Relaxed structures: AuLiTe4

Films of AuLiTe4 with (010) faces were cut to different thicknesses. Each has the bulk's composition, and bare surfaces. The in-plane lattice was held at the bulk's, and all atoms relaxed.

The (010) surface of AuLiTe4 (P2/c), 4.4 Å film, relaxed in PBEsol (GPAW):
12
Lattice="8.901 0.0003 0 -3.51 8.4352 0 0 0 17.1643" pbc="T T F"
Te 4.679 4.43 6.863
Te 3.408 8.223 6.863
Li 5.798 2.109 8.244
Te 3.264 1.624 8.328
Te -0.568 2.593 8.328
Au 0 0 8.582
Au 2.695 4.218 8.582
Te 5.959 5.842 8.836
Te 2.127 6.811 8.836
Li -0.407 6.326 8.921
Te 1.983 0.212 10.302
Te 0.712 4.006 10.302

The (010) surface of AuLiTe4 (P2/c), 8.8 Å film, relaxed in PBEsol (GPAW):
24
Lattice="8.901 0.0003 0 -3.51 8.4352 0 0 0 21.5452" pbc="T T F"
Te 4.769 4.444 6.871
Te 3.317 8.21 6.871
Li -0.407 6.326 6.956
Te 6.355 5.991 8.517
Te 1.732 6.663 8.517
Au 8.832 0.009 8.591
Te 3.714 1.713 8.557
Te -1.019 2.504 8.557
Au 2.765 4.209 8.591
Te 1.95 0.374 10.282
Te 0.745 3.843 10.282
Li 5.798 2.109 10.459
Li -0.407 6.326 11.086
Te 4.646 4.592 11.263
Te 3.441 8.061 11.263
Te 3.659 1.773 13.028
Te -0.964 2.445 13.028
Au 2.626 4.226 12.954
Te 6.41 5.931 12.988
Te 1.677 6.722 12.988
Au -3.441 8.427 12.954
Li 5.798 2.109 14.589
Te 2.074 0.226 14.675
Te 0.622 3.992 14.675

The (010) surface of AuLiTe4 (P2/c), 13.1 Å film, relaxed in PBEsol (GPAW):
36
Lattice="8.901 0.0003 0 -3.51 8.4352 0 0 0 25.9261" pbc="T T F"
Te 4.761 4.447 6.852
Li -0.407 6.326 6.894
Te 3.326 8.206 6.852
Te 6.365 5.997 8.471
Te 1.722 6.656 8.471
Au 8.837 0.008 8.588
Te 3.706 1.717 8.565
Te -1.011 2.5 8.565
Au 2.759 4.21 8.588
Te 1.945 0.392 10.303
Te 0.75 3.826 10.303
Li 5.798 2.109 10.453
Li -0.407 6.326 10.929
Te 4.671 4.589 11.199
Te 3.415 8.064 11.199
Te -2.467 5.98 12.866
Te 1.653 6.673 12.866
Au 0 0 12.963
Au 2.695 4.218 12.963
Te 3.738 1.763 13.061
Te 7.858 2.455 13.061
Te 1.976 0.371 14.727
Te 0.72 3.846 14.727
Li 5.798 2.109 14.997
Li -0.407 6.326 15.473
Te 4.641 4.609 15.623
Te 3.446 8.044 15.623
Au 2.632 4.226 17.338
Au -3.446 8.427 17.338
Te 6.402 5.935 17.361
Te 1.685 6.718 17.361
Te 3.669 1.779 17.455
Te -0.974 2.438 17.455
Li 5.798 2.109 19.032
Te 2.065 0.23 19.074
Te 0.63 3.988 19.074
